Relaxed structures: Ca2MnO3

In Ca2MnO3, one Mn atom in 4 was replaced by Cu, In or Bi. All runs used one cell of 24 atoms, in which the atoms and the lattice relaxed.

Ca2MnO3 (P-3m1), spin-polarized, relaxed in r2SCAN (VASP):
{"group": "P-3m1", "cell": {"a": 3.323, "c": 8.03}, "sites": [["Ca", "2d", "1/3", "2/3", 0.3247], ["Mn", "1a", 0, 0, 0], ["O", "1b", 0, 0, 0.5], ["O", "2d", "1/3", "2/3", 0.8475]]}

Ca2MnO3 (P-3m1), spin-polarized, relaxed in PBEsol (VASP):
{"group": "P-3m1", "cell": {"a": 3.305, "c": 7.945}, "sites": [["Ca", "2d", "1/3", "2/3", 0.3242], ["Mn", "1a", 0, 0, 0], ["O", "1b", 0, 0, 0.5], ["O", "2d", "1/3", "2/3", 0.8482]]}

Ca2MnO3 (P-3m1), spin-polarized, relaxed in optPBE-vdW (VASP):
{"group": "P-3m1", "cell": {"a": 3.349, "c": 8.068}, "sites": [["Ca", "2d", "1/3", "2/3", 0.3248], ["Mn", "1a", 0, 0, 0], ["O", "1b", 0, 0, 0.5], ["O", "2d", "1/3", "2/3", 0.8469]]}

In substituting for Mn in Ca2MnO3 (P-3m1), 1 in 4, spin-polarized, relaxed in r2SCAN (VASP):
{"group": "P-3m1", "cell": {"a": 6.715, "c": 8.103}, "sites": [["Ca", "2d", "1/3", "2/3", 0.3286], ["Ca", "6i", 0.1675, 0.3351, 0.6734], ["In", "1a", 0, 0, 0], ["Mn", "3e", 0, 0.5, 0], ["O", "1b", 0, 0, 0.5], ["O", "2d", "1/3", "2/3", 0.8448], ["O", "3f", 0, 0.5, 0.5], ["O", "6i", 0.1714, 0.3428, 0.1563]]}

In substituting for Mn in Ca2MnO3 (P-3m1), 1 in 4, spin-polarized, relaxed in PBEsol (VASP):
{"group": "P-3m1", "cell": {"a": 6.645, "c": 7.967}, "sites": [["Ca", "2d", "1/3", "2/3", 0.3217], ["Ca", "6i", 0.1685, 0.337, 0.673], ["In", "1a", 0, 0, 0], ["Mn", "3e", 0, 0.5, 0], ["O", "1b", 0, 0, 0.5], ["O", "2d", "1/3", "2/3", 0.8476], ["O", "3f", 0, 0.5, 0.5], ["O", "6i", 0.1646, 0.3292, 0.1527]]}

In substituting for Mn in Ca2MnO3 (P-3m1), 1 in 4, spin-polarized, relaxed in optPBE-vdW (VASP):
{"group": "P-3m1", "cell": {"a": 6.767, "c": 8.135}, "sites": [["Ca", "2d", "1/3", "2/3", 0.3279], ["Ca", "6i", 0.1678, 0.3355, 0.6732], ["In", "1a", 0, 0, 0], ["Mn", "3e", 0, 0.5, 0], ["O", "1b", 0, 0, 0.5], ["O", "2d", "1/3", "2/3", 0.8441], ["O", "3f", 0, 0.5, 0.5], ["O", "6i", 0.1708, 0.3417, 0.1573]]}

Bi substituting for Mn in Ca2MnO3 (P-3m1), 1 in 4, spin-polarized, relaxed in r2SCAN (VASP):
{"group": "P-3m1", "cell": {"a": 6.813, "c": 8.032}, "sites": [["Bi", "1a", 0, 0, 0], ["Ca", "2d", "1/3", "2/3", 0.3301], ["Ca", "6i", 0.1674, 0.3348, 0.674], ["Mn", "3e", 0, 0.5, 0], ["O", "1b", 0, 0, 0.5], ["O", "2d", "1/3", "2/3", 0.8374], ["O", "3f", 0, 0.5, 0.5], ["O", "6i", 0.1812, 0.3624, 0.1511]]}

Bi substituting for Mn in Ca2MnO3 (P-3m1), 1 in 4, spin-polarized, relaxed in PBEsol (VASP):
{"group": "P-3m1", "cell": {"a": 6.688, "c": 8.081}, "sites": [["Bi", "1a", 0, 0, 0], ["Ca", "2d", "1/3", "2/3", 0.3264], ["Ca", "6i", 0.1696, 0.3392, 0.6703], ["Mn", "3e", 0, 0.5, 0], ["O", "1b", 0, 0, 0.5], ["O", "2d", "1/3", "2/3", 0.8474], ["O", "3f", 0, 0.5, 0.5], ["O", "6i", 0.1701, 0.3403, 0.1621]]}

Bi substituting for Mn in Ca2MnO3 (P-3m1), 1 in 4, spin-polarized, relaxed in optPBE-vdW (VASP):
{"group": "P-3m1", "cell": {"a": 6.783, "c": 8.205}, "sites": [["Bi", "1a", 0, 0, 0], ["Ca", "2d", "1/3", "2/3", 0.3263], ["Ca", "6i", 0.1695, 0.3391, 0.6697], ["Mn", "3e", 0, 0.5, 0], ["O", "1b", 0, 0, 0.5], ["O", "2d", "1/3", "2/3", 0.845], ["O", "3f", 0, 0.5, 0.5], ["O", "6i", 0.1693, 0.3386, 0.1638]]}
